CdPbZn2Se4 (Pm)

This crystal was derived from CdHgZn2S4 (Pm; itself made from CdS by substitution) by replacing Hg by Pb, then replacing S by Se.

The geometry is from PBE (VASP, 450 eV cutoff) under symmetry constraints. Single-point runs followed with the hybrid HSE06@PBE (GPAW) and SCAN (GPAW). Values from the machine-learned potential SevenNet-0+D3(BJ) follow a separate relaxation.

Computing times, on virtual CPUs of a shared server
Method | k-points | One run
PBE (VASP) | 4×7×4 | not given
SCAN (GPAW) | 4×7×4 | 4.6 min on 8 CPUs
HSE06@PBE (GPAW) | 2×4×2 | 2.9 min on 2 CPUs
SevenNet-0+D3(BJ) | n/a | under 1 s on 1 CPU
One run is the wall time to compute the 8-atom cell from scratch, at fixed geometry with those k-points, plus any analysis of its bands, orbitals and charges, which differs between methods.

Spin-orbit coupling is left out of the properties listed below, though the crystal holds Pb.

Monoclinic, Pm (No. 6), with a = 6.945 Å, b = 4.223 Å, c = 7.802 Å, β = 93.2°
Se 1b (0.154, 1/2, 0.785), 1a (0.645, 0, 0.691), 1a (0.112, 0, 0.374), 1b (0.572, 1/2, 0.154)
Zn 1b (0.508, 1/2, 0.823), 1a (0.007, 0, 0.671)
Cd 1a (0.499, 0, 0.356)
Pb 1b (0.996, 1/2, 0.145)

Zn has 4 Se at 2.46 to 2.59 Å; Cd has 4 Se at 2.69 to 2.75 Å; Pb has 4 Se at 2.86 to 3.07 Å.

Method | Band gap (eV) | Formation energy (eV/atom) | Volume per atom (Å³)
PBE | 0.25 | −0.551 | 28.56
HSE06@PBE | 0.85 | n/a | n/a
SevenNet-0+D3(BJ) | n/a | −0.534 | 27.25
SCAN | 0.55 | n/a | n/a

At 0 K, SevenNet-0+D3(BJ) finds almost no stiffness against one strain.